Relaxed structures: LuScS2Br2

One point defect at a time was put into a sheet of LuScS2Br2: Lu-on-Sc antisite; Lu vacancy. The perfect cell has 36 atoms. Its lattice was held, and the atoms relaxed.

A sheet of LuScS2Br2, relaxed in r2SCAN:
36
Lattice="11.5567 -5.1819 0 0 10.3637 0 0 0 18.97" pbc="T T F"
Br 1.926 0 6.508
Br 5.778 0 6.508
Br 9.631 0 6.508
Br 1.926 5.182 6.508
Br 5.778 5.182 6.508
Br 9.631 5.182 6.508
Lu 0 0 8.467
Lu 3.852 0 8.467
Lu 7.704 0 8.467
Lu 0 5.182 8.467
Lu 3.852 5.182 8.467
Lu 7.704 5.182 8.467
S 7.704 -2.591 8.88
S 0 2.591 8.88
S 3.852 2.591 8.88
S 7.704 2.591 8.88
S 0 7.773 8.88
S 3.852 7.773 8.88
S 1.926 0 10.307
S 5.778 0 10.307
S 9.631 0 10.307
S 1.926 5.182 10.307
S 5.778 5.182 10.307
S 9.631 5.182 10.307
Sc 5.778 -2.591 10.618
Sc 9.631 -2.591 10.618
Sc 1.926 2.591 10.618
Sc 5.778 2.591 10.618
Sc 9.631 2.591 10.618
Sc 1.926 7.773 10.618
Br 7.704 -2.591 12.468
Br 0 2.591 12.468
Br 3.852 2.591 12.468
Br 7.704 2.591 12.468
Br 0 7.773 12.468
Br 3.852 7.773 12.468

A neutral Lu-on-Sc antisite in a sheet of LuScS2Br2, 36-atom cell, relaxed in r2SCAN:
36
Lattice="11.5567 -5.1819 0 0 10.3637 0 0 0 18.97" pbc="T T F"
Br 1.926 -0.031 6.505
Br 5.781 0.003 6.496
Br 9.628 -0.003 6.496
Br 1.926 5.213 6.505
Br 5.781 5.179 6.496
Br 9.628 5.185 6.496
Lu 3.86 -0.003 8.457
Lu 7.704 0 8.458
Lu 11.549 0.003 8.457
Lu 3.86 5.185 8.457
Lu 7.704 5.182 8.458
Lu 11.549 5.179 8.457
S 7.715 -2.591 8.869
S 11.553 -2.591 8.859
S 3.856 2.591 8.859
S 7.694 2.591 8.869
S 11.518 2.591 8.886
S 3.891 7.773 8.886
S 1.926 0.035 10.297
S 5.783 0 10.3
S 9.626 0 10.3
S 1.926 5.147 10.297
S 5.783 5.182 10.3
S 9.626 5.182 10.3
Sc 5.81 -2.591 10.615
Sc 9.641 -2.591 10.606
Sc 1.926 2.591 10.6
Sc 5.768 2.591 10.606
Sc 9.599 2.591 10.615
Lu 1.926 7.773 10.723
Br 7.735 -2.591 12.465
Br 0.005 2.591 12.458
Br 3.847 2.591 12.458
Br 7.674 2.591 12.465
Br 11.446 2.591 12.56
Br 3.963 7.773 12.56

A neutral Lu-on-Sc antisite in a sheet of LuScS2Br2, 36-atom cell, relaxed in PBEsol:
36
Lattice="11.3965 -5.1435 0 0 10.287 0 0 0 18.97" pbc="T T F"
Br 1.899 -0.029 6.53
Br 5.701 0.004 6.521
Br 9.495 -0.004 6.521
Br 5.701 5.14 6.521
Br 9.495 5.147 6.521
Br 1.899 5.173 6.53
Lu 3.807 -0.003 8.479
Lu 7.598 0 8.48
Lu 11.389 0.003 8.479
Lu 3.807 5.146 8.479
Lu 7.598 5.143 8.48
Lu 11.389 5.141 8.479
S 11.394 -2.572 8.845
S 3.801 2.572 8.845
S 7.609 -2.572 8.854
S 7.586 2.572 8.854
S 11.359 2.572 8.873
S 3.836 7.715 8.873
S 1.899 0.036 10.314
S 5.703 0 10.319
S 9.492 0 10.319
S 1.899 5.108 10.314
S 5.703 5.143 10.319
S 9.492 5.144 10.319
Sc 5.731 -2.572 10.592
Sc 9.508 -2.572 10.582
Sc 1.899 2.572 10.578
Sc 5.687 2.572 10.582
Sc 9.464 2.572 10.592
Lu 1.899 7.715 10.703
Br 7.629 -2.572 12.436
Br 0.005 2.572 12.428
Br 3.794 2.572 12.428
Br 7.566 2.572 12.436
Br 11.281 2.572 12.533
Br 3.915 7.715 12.533

A neutral Lu vacancy in a sheet of LuScS2Br2, 36-atom cell, spin-polarized, relaxed in r2SCAN:
35
Lattice="11.5567 -5.1819 0 0 10.3637 0 0 0 18.97" pbc="T T F"
Br 5.779 0 6.466
Br 9.656 0 6.526
Br 1.901 5.182 6.526
Br 5.778 5.182 6.466
Br 1.811 0 6.704
Br 9.746 5.182 6.704
Lu 3.799 0 8.369
Lu 7.69 0 8.419
Lu 3.867 5.182 8.419
Lu 7.758 5.182 8.369
Lu 0 5.182 8.516
S 7.71 -2.584 8.874
S 0 2.563 8.931
S 3.847 2.598 8.874
S 7.71 2.584 8.874
S 0 7.801 8.931
S 3.847 7.766 8.874
S 1.939 0 10.339
S 5.765 0 10.271
S 9.591 0 10.319
S 1.965 5.182 10.319
S 5.792 5.182 10.271
S 9.618 5.182 10.339
Sc 5.778 -2.591 10.589
Sc 9.685 -2.556 10.593
Sc 1.872 2.626 10.593
Sc 5.778 2.591 10.589
Sc 9.685 2.556 10.593
Sc 1.872 7.738 10.593
Br 7.721 -2.72 12.437
Br 3.836 2.462 12.437
Br 7.721 2.72 12.437
Br 3.836 7.901 12.437
Br 0 2.622 12.501
Br 0 7.741 12.501

A neutral Lu vacancy in a sheet of LuScS2Br2, 36-atom cell, spin-polarized, relaxed in PBEsol:
35
Lattice="11.3965 -5.1435 0 0 10.287 0 0 0 18.97" pbc="T T F"
Br 5.704 0 6.501
Br 5.692 5.143 6.501
Br 9.525 0 6.556
Br 1.872 5.143 6.556
Br 1.734 0 6.837
Br 9.662 5.143 6.837
Lu 3.779 0 8.429
Lu 7.617 5.143 8.429
Lu 7.595 0 8.455
Lu 3.802 5.143 8.455
Lu 0 5.143 8.553
S 7.59 -2.565 8.859
S 0 2.55 8.886
S 3.807 2.578 8.859
S 7.59 2.565 8.859
S 0 7.737 8.886
S 3.807 7.709 8.859
S 1.855 0 10.252
S 5.702 0 10.311
S 9.458 0 10.348
S 1.938 5.143 10.348
S 5.694 5.143 10.311
S 9.541 5.143 10.252
Sc 9.548 -2.561 10.55
Sc 1.849 2.583 10.55
Sc 9.548 2.561 10.55
Sc 1.849 7.704 10.55
Sc 5.698 -2.572 10.582
Sc 5.698 2.572 10.582
Br 7.625 -2.732 12.403
Br 3.771 2.411 12.403
Br 0 2.546 12.445
Br 7.625 2.732 12.403
Br 0 7.741 12.445
Br 3.771 7.876 12.403
